Crystal record: Ru2CoNi4 (Imm2)

This crystal was derived from Fe2PtNi4 (Imm2; itself made from Ni by substitution) by replacing Pt by Co, then replacing Fe by Ru.

We optimised the atoms and lattice with plane-wave PBEsol, keeping the symmetry. We then ran the hybrid HSE06 on the result. For comparison we relaxed it with the machine-learned potential MACE-MPA-0 and r2SCAN.

Computing times, on virtual CPUs of a shared AMD EPYC server
Method | k-points | One run
PBEsol | 14×14×14 | 2.9 min on 4 CPUs
r2SCAN | 14×14×14 | 3.1 min on 4 CPUs
HSE06 | 11×11×11 | 4.9 min on 16 CPUs
MACE-MPA-0 | n/a | under 1 s on 1 CPU
One run is the wall time to compute the 7-atom cell from scratch, at fixed geometry with those k-points, plus any analysis of its bands, orbitals and charges, which differs between methods.

HSE06 tends to make a metal's bands too wide and its moments too large, so a GGA is often nearer to measurement. The density of states is a broadened average over interpolated bands, and can be 20% or more from the value at the Fermi level itself. The spins were started parallel, and another order may lie lower.

Property | Method and value
Formation energy (eV/atom) | PBEsol gives 0.107, MACE-MPA-0 gives 0.117
Spin moment per atom (μB) | PBEsol gives 0.30, HSE06 gives 1.19, r2SCAN gives 0.60
Volume per atom (Å³) | PBEsol gives 11.26, MACE-MPA-0 gives 11.88
Bulk modulus (GPa) | MACE-MPA-0 gives 228
Density of states at E_F (states/eV per atom) | PBEsol gives 1.46, HSE06 gives 0.43, r2SCAN gives 1.25

It has no band gap in PBEsol, and the states at the Fermi level are mainly Ni d and Ru d. It has none in HSE06 either. The hybrid HSE12s in a DFT program has no result, as its electronic state failed the program's own checks.

At 0 K, MACE-MPA-0 finds no imaginary vibration in a supercell of 56 atoms. In PBEsol it is unstable against its elements.

The crystal is orthorhombic (Imm2). Its primitive cell in extended XYZ format, in Å:
7
Lattice="-2.5299 0 0 0 3.5504 0 1.265 -1.7752 -8.7758" pbc="T T T"
Ru -1.265 1.775 -3.703
Ru -1.265 1.775 -6.302
Ni 0 0 -0.044
Ni -1.265 1.775 -1.221
Ni 0 0 -5.02
Ni 0 0 -7.568
Co 0 0 -2.47